Computed properties of HfSiN (Cmmm)

HfSiN was built from HfTiN (Cmmm; itself made from Ti2N by substitution) by replacing Ti by Si.

Method
PBE: plane-wave DFT (VASP), gave the structure
PET-OMat-S: machine-learned potential, relaxed for itself

Computing times, on virtual CPUs of a shared server
Method | k-points | One run
PBE (VASP) | 7×7×11 | 86 s on 1 CPU
PET-OMat-S | n/a | under 1 s on 1 CPU
One run is the wall time to compute the 6-atom cell from scratch, at fixed geometry with those k-points, plus any analysis of its bands, orbitals and charges, which differs between methods.

A machine-learned potential finds that this structure, once disturbed, distorts and gains at least 358 meV per atom. The density of states is a broadened average over interpolated bands, and can be 20% or more from the value at the Fermi level itself.

Structure
The crystal is orthorhombic (Cmmm). Its primitive cell in JSON:
{"lattice_angstrom": [[0.0, 3.6518, -3.6906], [0.0, 3.6518, 3.6906], [3.0973, 0.0, 0.0]], "species": ["N", "N", "Si", "Si", "Hf", "Hf"], "fractional": [[0.5, 0.5, 0.5], [0.0, 0.0, 0.0], [0.7981, 0.7981, 0.5], [0.2019, 0.2019, 0.5], [0.2827, 0.7173, 0.0], [0.7173, 0.2827, 0.0]]}

Properties
Formation energy (eV/atom): PBE gives −0.298, PET-OMat-S gives −0.382
Volume per atom (Å³): PBE gives 13.91, PET-OMat-S gives 13.94
Density of states at E_F (states/eV per atom): PBE gives 0.52

It has no band gap in PBE.

Stability
At 0 K, PET-OMat-S finds it unstable, with imaginary vibration at the zone centre (down to 377i cm⁻¹).